Hexagonal YMn3Ni2 from first principles

This crystal was modelled from YFe3Ni2 (P6/mmm) by replacing Fe by Mn.

How was it computed?
The geometry is from PBEsol (VASP, 500 eV cutoff) under symmetry constraints. Single-point runs followed with r2SCAN (Quantum ESPRESSO). Values from the machine-learned potential PET-OMat-S follow a separate relaxation.

Computing times, on virtual CPUs of a shared Intel Xeon server
Method | k-points | One run
PBEsol (VASP) | 9×9×10 | not given
r2SCAN (Quantum ESPRESSO) | 9×9×10 | 4.1 min on 16 CPUs
v2-sregTM (VASP) | 9×9×10 | not given
PET-OMat-S | n/a | under 1 s on 1 CPU
PBEsol+DMFT (w2dynamics) | 12×12×12 | not given
One run is the wall time to compute the 6-atom cell from scratch, at fixed geometry with those k-points, plus any analysis of its bands, orbitals and charges, which differs between methods. DMFT's k-points and times are for primitive cells, which can have fewer atoms, and one run covers its bands and all the iterations of its loop.

A machine-learned potential finds that this structure, once disturbed, distorts and gains at least 5 meV per atom. The formation energy's elemental references include antiferromagnetic fcc Mn. The density of states is a broadened average over interpolated bands, and can be 20% or more from the value at the Fermi level itself. Bulk YMn3Ni2 was computed with parallel spins. At its relaxed geometry under PBEsol, the lower of two antiparallel starts ends about 75 meV per magnetic atom lower, so the moment, gap and stability given are not the ground state's.

Where are the atoms?
The crystal is hexagonal (P6/mmm). Its primitive cell in extended XYZ format, in Å:
6
Lattice="4.7399 0 0 -2.3699 4.1048 0 0 0 4.0807" pbc="T T T"
Mn 2.37 0 2.04
Mn 1.185 2.052 2.04
Mn -1.185 2.052 2.04
Ni 0 2.737 0
Ni 2.37 1.368 0
Y 0 0 0

What does the calculation predict?
Formation energy (eV/atom): PBEsol gives −0.036, PET-OMat-S gives −0.107
Spin moment per atom (μB): PBEsol gives 0.58, r2SCAN gives 1.84
Volume per atom (Å³): PBEsol gives 13.23, PET-OMat-S gives 14.50
Density of states at E_F (states/eV per atom): PBEsol gives 1.34, r2SCAN gives 0.50

It has no band gap in PBEsol, and the states at the Fermi level are mainly Mn d. RPA@PBEsol in the program VASP has no result, as its orbitals don't keep the cell's spin state. Dynamical mean-field theory (PBEsol+DMFT in w2dynamics; U = 6 eV and J = 0.76 eV on Mn d; U = 8.5 eV and J = 0.93 eV on Ni d) describes the paramagnet at 600 K. Such results depend on U and J. The paramagnet is a metal whose quasiparticles are damped, so its mass enhancement is rough. It has a mass enhancement of 3.5 and unscreened d moments of up to 1.9 μB.

What is known of its stability?
At 0 K, PET-OMat-S finds almost no stiffness against one strain.